Orthorhombic MoOs3 from first principles

MoOs3 was built from CrRu3 (Pmmn) by replacing Ru by Os, then replacing Cr by Mo.

Structure relaxed by r2SCAN in a DFT program. Also run on that structure: the hybrid HSE12s+SOC. Relaxed separately: the hybrid HSE06 and PBEsol.

Computing times, on virtual CPUs of a shared AMD EPYC server
Method | k-points | One run
r2SCAN | 9×7×8 | 64 s on 1 CPU
PBEsol | 9×7×8 | 43 s on 1 CPU
r2SCAN+rVV10 | 9×7×8 | 45 s on 1 CPU
HSE12s+SOC | 7×6×7 | 5.4 min on 16 CPUs
HSE06 | 7×6×7 | 52 s on 6 CPUs
One run is the wall time to compute the 8-atom cell from scratch, at fixed geometry with those k-points, plus any analysis of its bands, orbitals and charges, which differs between methods.

HSE06 tends to make a metal's bands too wide and its moments too large, so a GGA is often nearer to measurement. HSE12s+SOC tends to make a metal's bands too wide and its moments too large, so a GGA is often nearer to measurement. HSE12s is a refit of the screened hybrid HSE06, with more exact exchange of half the range. The density of states is a broadened average over interpolated bands, and can be 20% or more from the value at the Fermi level itself.

The crystal is orthorhombic (Pmmn). Its primitive cell in POSCAR format:
MoOs3
1.0
4.3658 0 0
0 5.5084 0
0 0 4.7828
Mo Os
2 6
Direct
0.5 0.5 0.1624
0 0 0.8376
0.5 0 0.1694
0 0.5 0.8306
0.5 0.7512 0.6646
0 0.7488 0.3354
0.5 0.2488 0.6646
0 0.2512 0.3354

At 0 K, PBEsol finds no imaginary vibration at the zone centre.

Property | Method and value
Formation energy (eV/atom) | r2SCAN gives −0.038, HSE06 gives −0.026, PBEsol gives −0.044
Volume per atom (Å³) | r2SCAN gives 14.38, HSE06 gives 14.16, PBEsol gives 14.22
Bulk modulus (GPa) | PBEsol gives 389
Density of states at E_F (states/eV per atom) | r2SCAN gives 0.75, HSE06 gives 0.63, PBEsol gives 0.77, HSE12s+SOC gives 0.69
Shear modulus (GPa) | PBEsol gives 234
Debye temperature from elasticity (K) | PBEsol gives 473
Highest phonon at Γ (cm⁻¹) | PBEsol gives 232

It has no band gap in r2SCAN, and the states at the Fermi level are mainly Os d. It has none in HSE12s+SOC or HSE06 either.